Monoclinic Ba3STeSe from first principles

Ba3STeSe was derived from Ba3SSe2 (P-3m1) by making a 2 + 2 superlattice of Se and Te (11-20) planes ({110} on the underlying cubic axes).

HSE06: hybrid DFT (VASP), gave the structure
r2SCAN: meta-GGA DFT (VASP), relaxed for itself
PET-OMAD-S: machine-learned potential, relaxed for itself

Computing times, on virtual CPUs of a shared Intel Xeon server
Method | k-points | One run
HSE06 (VASP) | 2×2×2 | not given
r2SCAN (VASP) | 3×2×2 | not given
GLLB-SC (GPAW) | 3×2×2 | 5.6 min on 4 CPUs
TASK (GPAW) | 3×2×2 | 16 min on 8 CPUs
SOGGA11-X (VASP) | 2×1×1 | not given
PET-OMAD-S | n/a | under 1 s on 1 CPU
One run is the wall time to compute the 24-atom cell from scratch, at fixed geometry with those k-points, plus any analysis of its bands, orbitals and charges, which differs between methods. Semilocal runs correct the energies, forces and stresses of HSE06 (VASP) for a coarse k-mesh, and a single run's time leaves them out.

Spin-orbit coupling is left out of the properties listed below, though the crystal holds Te. The formation energy's elemental references include the S8 molecule. The HSE06 k-mesh is coarse, which can put its gap about 0.05 eV off.

{"space_group": "P2/c (No. 13)", "abc_angstrom": [11.6, 9.464, 8.188], "angles": [90, 90.16, 90], "sites": [["S", "2f", 0.5, 0.372, 0.25], ["S", "2f", 0.5, 0.1226, 0.75], ["Te", "4g", 0.1731, 0.6258, 0.4124], ["Se", "4g", 0.1731, 0.1225, 0.4193], ["Ba", "2e", 0, 0.3615, 0.25], ["Ba", "2e", 0, 0.1128, 0.75], ["Ba", "4g", 0.3501, 0.6319, 0.0761], ["Ba", "4g", 0.343, 0.1185, 0.0903]]}

Method | Band gap (eV) | Formation energy (eV/atom) | Volume per atom (Å³) | Bulk modulus (GPa)
HSE06 | 2.52 | −2.191 | 37.45 | n/a
r2SCAN | 2.11 | −2.288 | 37.77 | n/a
PET-OMAD-S | n/a | −1.946 | 36.18 | 37

In HSE06 the gap is direct in this ordered cell; the valence edge is mainly Te p; the conduction edge is mainly Ba d. SOGGA11-X typically makes a semiconductor's gap 1.6 eV too wide. The hybrid SOGGA11-X in the program VASP disagrees on the band gap, giving 4.04 eV. GLLB-SC in the program GPAW disagrees on the band gap, giving 3.57 eV.

At 0 K, PET-OMAD-S finds no imaginary vibration in a supercell of 48 atoms.